Orthorhombic Sr3CdMn4O8 from first principles

The starting structure is that of Sr3CaCu4O8 (Pmmm), with Cu replaced by Mn, and Ca replaced by Cd.

VASP relaxed the atoms and the lattice in PBE+U, with PBE PAW potentials (O, Mn_pv, Sr_sv, Cd), a 520 eV cutoff, Gaussian smearing of 0.05 eV, U = 3.9 eV on Mn d and 7×6×2 k-points along the computed cell's own vectors. r2SCAN was run once at that geometry, with no U, from the same starting spins. The spins are collinear and spin–orbit coupling is left out, so no moment has an orbital part. An atom's moment is the part within a sphere round it, so the atoms' moments needn't add up to the cell's. In a test, such moments on V to Ni lay typically 0.2 to 0.4 μB from measured ordered moments. In a test, a search of spin orders like the one below ended with antiparallel spins for three in four known antiferromagnets, and with parallel ones for seven in eight ferromagnets.

Computing times, on virtual CPUs of a shared Intel Xeon server
Method | k-points | Work | Runs | Total CPU time
PBE+U (VASP) | 7×6×2 | 1 cell of 16 atoms, relaxed | 7 | 2.9 h
r2SCAN (VASP) | 7×6×2 | 1 cell of 16 atoms, fixed geometry | 1 | 51 min
A total includes any relaxation, mostly from another method's geometry, and further runs for band edges, spin states, other properties or references, whose cells and meshes can differ.

A machine-learned potential finds that the relaxed structure, once disturbed, distorts and gains about 68 meV per atom or more. In a metal, r2SCAN tends to overstate moments. The PBE+U formation energy is against the pure elements, each relaxed by the same method but with no U on Mn. It includes the fitted corrections of Wang et al. (2021) that the Materials Project uses: −0.687 eV for each O and −1.668 eV for each Mn. In a test on known compounds, such values lay typically 0.05 eV per atom from measured enthalpies, and over 0.18 in one case of ten. It doesn't show whether the crystal is stable against other compounds.

Net spin moment of the 16-atom cell: PBE+U gives 17.55 μB, r2SCAN gives 16.25 μB
Formation energy: PBE+U gives −2.148 eV/atom
Volume: PBE+U gives 14.29 Å³ per atom

In PBE+U the state given has parallel spins, and no gap or one of under 0.1 eV. Its spins started with sizes of 5 μB on Mn. The crystal was first relaxed from a start with parallel spins, and two other patterns of signs were then tried at that geometry. The first state is the one given. The nearest other had antiparallel spins that don't cancel, with a net moment of 0.25 μB for this cell, and lay 20 meV per atom of Mn above it. An order that wasn't tried may lie lower. The relaxation kept the symmetry of the atoms and their starting spins. Any distortions of under 0.02 Å were then averaged out. r2SCAN reached another spin state than PBE+U did.

The crystal is orthorhombic (Pmmm). Its 16-atom cell in POSCAR format:
Sr3CdMn4O8
1.0
3.4333 0 0
0 4.0936 0
0 0 16.269
O Mn Sr Cd
8 4 3 1
Direct
0 0.5 0.8797
0 0.5 0.1203
0 0.5 0.3733
0 0.5 0.6267
0 0 0
0 0 0.2468
0 0 0.5
0 0 0.7532
0 0 0.8789
0 0 0.1211
0 0 0.374
0 0 0.626
0.5 0.5 0.2495
0.5 0.5 0.5
0.5 0.5 0.7505
0.5 0.5 0

Spin moments in μB, in the same order of atoms:
PBE+U: −0.01 −0.01 0.00 0.00 −0.02 0.00 −0.01 0.00 4.29 4.29 4.20 4.20 0.00 0.00 0.00 −0.01
r2SCAN: 0.01 0.01 0.03 0.03 0.03 0.03 0.03 0.03 3.89 3.89 3.88 3.88 0.00 −0.01 0.00 −0.01